Tetragonal Ca4AgO5 from first principles

The starting structure is a calculated one from the Alexandria database (agm006131182).

Method
r2SCAN: meta-GGA DFT (VASP), gave the structure
HSE06: hybrid DFT (VASP), at the r2SCAN geometry
PBEsol: plane-wave DFT (VASP), relaxed for itself
RPA@r2SCAN: random-phase approximation (VASP), at the r2SCAN geometry

Computing times, on virtual CPUs of a shared Intel Xeon server
Method | k-points | One run
r2SCAN (VASP) | 8×8×8 | not given
r2SCAN (GPAW) | 8×8×8 | 11 min on 8 CPUs
PBEsol (VASP) | 8×8×8 | not given
r2SCAN+D3(BJ) (VASP) | 8×8×8 | not given
SCAN+rVV10 (VASP) | 8×8×8 | not given
HSE06 (VASP) | 8×8×8 | not given
RPA@r2SCAN (VASP) | n/a | not given
One run is the wall time to compute the 10-atom cell from scratch, at fixed geometry with those k-points, plus any analysis of its bands, orbitals and charges, which differs between methods. HSE06 (VASP) takes its exact exchange from every second k-point along each axis. The RPA's time for a cell covers about twenty starts of its program, on the primitive cell and several k-meshes, which count as one run.

A machine-learned potential finds that this structure, once disturbed, distorts and gains at least 8 meV per atom. The RPA's numerical error is about 5 meV per atom in a crystal with a clear gap and 15 in one without, or at times three times that, so it doesn't resolve smaller differences. HSE06 tends to make a metal's bands too wide and its moments too large, so a GGA is often nearer to measurement. The density of states is a broadened average over interpolated bands, and can be 20% or more from the value at the Fermi level itself.

Properties
Property | r2SCAN | HSE06 | PBEsol | RPA@r2SCAN
Formation energy (eV/atom) | −2.615 | n/a | −2.464 | −2.570
Volume per atom (Å³) | 13.61 | n/a | 13.30 | n/a
Density of states at E_F (states/eV per atom) | 0.49 | 0.27 | 0.49 | n/a

It has no band gap in r2SCAN, and the states at the Fermi level are mainly O p and Ag d. It has none in HSE06 either.

Stability
At 0 K, the machine-learned potential MACE-MPA-0 finds almost no stiffness against one strain.

Structure
data_Ca4AgO5
_symmetry_space_group_name_H-M 'I4/m'
_symmetry_Int_Tables_number 87
_cell_length_a 7.586
_cell_length_b 7.586
_cell_length_c 4.729
_cell_angle_alpha 90
_cell_angle_beta 90
_cell_angle_gamma 90
loop_
_atom_site_label
_atom_site_fract_x
_atom_site_fract_y
_atom_site_fract_z
O1 0 0 0.5
O2 0.3071 0.1026 0
Ca1 0.201 0.396 0
Ag1 0 0 0